Crystal record: Cs4Cu4Te3Se (Cm)

Cs4Cu4Te3Se was derived from CsCuSe (Cmcm) by replacing 75% of the Se by Te in an ordered pattern.

HSE06: hybrid DFT (our DFT code), gave the structure
r2SCAN: meta-GGA DFT (our DFT code), relaxed for itself
MACE-MPA-0: machine-learned potential, relaxed for itself

Computing times, on virtual CPUs of a shared AMD EPYC server
Method | k-points | One run
HSE06 (our DFT code) | 2×2×2 | 59 s on 2 CPUs
r2SCAN (our DFT code) | 4×4×4 | 1.8 min on 2 CPUs
MS-B86bl (VASP) | 4×4×4 | not given
DD-PBE0 (our DFT code) | 2×2×2 | 54 s on 2 CPUs
MACE-MPA-0 | n/a | under 1 s on 1 CPU
One run is the wall time to compute the 12-atom cell from scratch, at fixed geometry with those k-points, plus any analysis of its bands, orbitals and charges, which differs between methods. One run of DD-PBE0 (our DFT code) leaves out the run for its permittivity. Semilocal runs correct the energies, forces and stresses of HSE06 (our DFT code) for a coarse k-mesh, and a single run's time leaves them out.

Spin-orbit coupling is left out of the properties listed below, though the crystal holds Te. The HSE06 k-mesh is coarse, which can put its gap about 0.05 eV off.

Property | HSE06 | r2SCAN | MACE-MPA-0
Band gap (eV) | 2.59 | 1.77 | n/a
Formation energy (eV/atom) | −0.786 | −0.746 | −0.642
Volume per atom (Å³) | 42.39 | 41.07 | 42.26
Harmonic-mean electron mass (m_e) | n/a | 0.366 | n/a

In HSE06 the gap is indirect. The hybrid DD-PBE0 in our DFT code disagrees on the band gap, giving 3.24 eV.

At 0 K, HSE06 finds no imaginary vibration at the zone centre, though PBEsol in our DFT code finds a vibration that is very soft or unstable. Its HSE06 energy of mixing from CsCuSe and CsCuTe in the Cmcm structure is +3 meV/atom.

The crystal is monoclinic (Cm). Its primitive cell in extended XYZ format, in Å:
12
Lattice="5.7677 -0.0019 5.3926 -5.7677 0.0019 5.3926 2.8865 -8.1779 0" pbc="T T T"
Cu -5.752 -0.034 5.391
Cu -0.014 -0.064 5.373
Cu -0.014 -0.064 2.716
Cu 0.016 -0.036 8.091
Te 2.884 -6.181 1.368
Te 2.884 -6.181 6.72
Te -0.004 -2.092 9.437
Se 0.004 -1.923 4.044
Cs -2.882 -2.269 6.734
Cs 2.885 -2.271 6.747
Cs 5.772 -5.944 4.044
Cs -0.002 -5.65 4.044